Relaxed structures: V6MoFe

One point defect at a time was put into V6MoFe: V-on-Fe antisite; Mo vacancy. The perfect cell has 32 atoms. Its lattice was held, and the atoms relaxed.

A neutral V-on-Fe antisite in V6MoFe (Pm-3), 32-atom cell, relaxed in r2SCAN:
{"group": "Im-3", "cell": {"a": 9.452}, "sites": [["Fe", "6b", 0, 0, 0.5], ["Mo", "8c", 0.25, 0.25, 0.25], ["V", "2a", 0, 0, 0], ["V", "24g", 0, 0.2501, 0.3807], ["V", "24g", 0, 0.2541, 0.1244]]}

A neutral V-on-Fe antisite in V6MoFe (Pm-3), 32-atom cell, relaxed in PBEsol:
{"group": "Im-3", "cell": {"a": 9.393}, "sites": [["Fe", "6b", 0, 0, 0.5], ["Mo", "8c", 0.25, 0.25, 0.25], ["V", "2a", 0, 0, 0], ["V", "24g", 0, 0.2502, 0.3803], ["V", "24g", 0, 0.2539, 0.1239]]}

A neutral Mo vacancy in V6MoFe (Pm-3), 32-atom cell, relaxed in r2SCAN:
{"group": "Im-3", "cell": {"a": 9.452}, "sites": [["Fe", "8c", 0.25, 0.25, 0.25], ["Mo", "6b", 0, 0, 0.5], ["V", "24g", 0, 0.1242, 0.2501], ["V", "24g", 0, 0.3682, 0.2532]]}

A neutral Mo vacancy in V6MoFe (Pm-3), 32-atom cell, relaxed in PBEsol:
{"group": "Im-3", "cell": {"a": 9.393}, "sites": [["Fe", "8c", 0.25, 0.25, 0.25], ["Mo", "6b", 0, 0, 0.5], ["V", "24g", 0, 0.1246, 0.2492], ["V", "24g", 0, 0.3686, 0.2526]]}
